Relaxed structures: Sn3GeS4Se4

In a sheet of Sn3GeS4Se4, a fraction x of the S atoms was replaced by Te. Every composition used one cell of 12 atoms with 4 of these sites, and the atoms and the in-plane lattice relaxed.

A sheet of Sn3GeS4Se4, relaxed in PBEsol (VASP):
12
Lattice="7.3358 0 0 -3.6679 6.353 0 0 0 16.1195" pbc="T T F"
Se 0.071 2.077 6.547
Se 3.597 2.077 6.547
Se 1.834 5.294 6.52
Se -1.834 5.376 6.547
Ge 1.834 1.059 8.1
Sn 5.502 1.062 8.136
Sn -0.002 4.234 8.136
Sn 3.67 4.234 8.136
S 0.098 0.057 9.544
S 3.569 0.057 9.544
S 1.834 3.063 9.544
S -1.834 3.177 9.604

A sheet of Sn3GeS4Se4, relaxed in LDA (CP2K):
12
Lattice="7.2757 0 0 -3.6378 6.3009 0 0 0 16.1195" pbc="T T F"
Se 1.819 5.251 6.537
Se 0.066 2.062 6.56
Se 3.572 2.062 6.56
Se -1.819 5.327 6.56
Ge 1.819 1.05 8.098
Sn 5.457 1.053 8.133
Sn -0.002 4.199 8.133
Sn 3.64 4.199 8.133
S 0.096 0.055 9.535
S 3.542 0.055 9.535
S 1.819 3.04 9.535
S -1.819 3.15 9.591

A sheet of Sn3GeTeS3Se4, relaxed in PBEsol (VASP):
12
Lattice="7.4428 0.0023 0 -3.7194 6.4422 0 0 0 16.1622" pbc="T T F"
Se 3.644 2.104 6.535
Se 1.856 5.367 6.513
Se 0.08 2.088 6.559
Se -1.871 5.467 6.559
Ge 1.898 1.096 8.116
Sn 5.56 1.084 8.115
Sn -0.007 4.291 8.109
Sn 3.719 4.273 8.115
S 3.638 0.069 9.512
S 1.879 3.116 9.512
S 5.582 3.223 9.557
Te 0.08 0.046 9.937

A sheet of Sn3GeTeS3Se4, relaxed in LDA (CP2K):
12
Lattice="7.381 0.0022 0 -3.6886 6.3888 0 0 0 16.1622" pbc="T T F"
Se 3.622 2.091 6.543
Se 1.839 5.321 6.53
Se 0.076 2.075 6.572
Se -1.853 5.417 6.572
Ge 1.885 1.089 8.113
Sn 5.515 1.076 8.111
Sn 3.689 4.238 8.111
Sn -0.006 4.256 8.11
S 3.609 0.074 9.504
S 1.868 3.088 9.504
S 5.535 3.195 9.547
Te 0.064 0.037 9.925

A sheet of Sn3GeTe2S2Se4, relaxed in PBEsol (VASP):
12
Lattice="7.5528 0.0823 0 -3.7051 6.4174 0 0 0 16.2171" pbc="T T F"
Se 3.683 2.127 6.5
Se 1.89 5.37 6.468
Se 0.112 2.111 6.589
Se -1.821 5.458 6.589
Sn 5.63 1.113 8.038
Sn 3.779 4.319 8.038
Ge 1.946 1.124 8.152
Sn 0.066 4.317 8.152
S 3.742 0.124 9.507
S 1.978 3.178 9.507
Te 0.078 0.045 9.94
Te -1.846 3.213 9.994

A sheet of Sn3GeTe2S2Se4, relaxed in LDA (CP2K):
12
Lattice="7.4905 0.0685 0 -3.686 6.3843 0 0 0 16.2171" pbc="T T F"
Se 3.659 2.112 6.512
Se 1.87 5.336 6.485
Se 0.099 2.1 6.602
Se -1.818 5.42 6.602
Sn 5.581 1.096 8.035
Sn 3.739 4.285 8.035
Ge 1.929 1.114 8.15
Sn 0.059 4.29 8.153
S 3.715 0.118 9.496
S 1.96 3.158 9.496
Te 0.068 0.04 9.93
Te -1.837 3.195 9.978

A sheet of Sn3GeTe3SSe4, relaxed in PBEsol (VASP) (doubtful):
12
Lattice="7.5648 0 0 -3.7824 6.5807 0 0 0 16.2719" pbc="T T F"
Se 0.134 2.179 6.52
Se 3.649 2.179 6.52
Se 1.891 5.394 6.458
Se -1.891 5.56 6.633
Sn 5.674 1.08 7.894
Sn 0.031 4.365 8.124
Sn 3.752 4.365 8.124
Ge 1.891 1.18 8.157
S 1.891 3.224 9.513
Te -0.026 0.08 9.938
Te 3.808 0.08 9.938
Te 5.674 3.219 9.988

A sheet of Sn3GeTe3SSe4, relaxed in LDA (CP2K):
12
Lattice="7.5223 0 0 -3.7612 6.5465 0 0 0 16.2719" pbc="T T F"
Se 0.117 2.164 6.538
Se 3.644 2.164 6.538
Se 1.881 5.384 6.484
Se -1.881 5.527 6.641
Sn 5.642 1.079 7.926
Ge 1.881 1.177 8.144
Sn 0.031 4.343 8.117
Sn 3.73 4.343 8.117
S 1.881 3.204 9.492
Te -0.016 0.063 9.923
Te 3.778 0.063 9.923
Te 5.642 3.222 9.964

A sheet of Sn3GeTe4Se4, relaxed in PBEsol (VASP):
12
Lattice="7.6882 0 0 -3.8441 6.6581 0 0 0 16.3268" pbc="T T F"
Se 1.922 5.548 6.485
Se 0.078 2.174 6.559
Se 3.766 2.174 6.559
Se -1.922 5.638 6.559
Ge 1.922 1.11 8.129
Sn 5.766 1.109 8.051
Sn 0.001 4.439 8.051
Sn 3.843 4.439 8.051
Te 0.037 0.021 9.915
Te 3.807 0.021 9.915
Te -1.922 3.329 9.949
Te 1.922 3.287 9.915

A sheet of Sn3GeTe4Se4, relaxed in LDA (CP2K):
12
Lattice="7.6466 0 0 -3.8233 6.6222 0 0 0 16.3268" pbc="T T F"
Se 1.912 5.518 6.503
Se 0.076 2.164 6.573
Se 3.748 2.164 6.573
Se -1.912 5.606 6.573
Sn 5.735 1.103 8.05
Sn 0.001 4.415 8.05
Sn 3.822 4.415 8.05
Ge 1.912 1.104 8.124
Te 0.03 0.017 9.904
Te 3.794 0.017 9.904
Te -1.912 3.311 9.931
Te 1.912 3.277 9.904
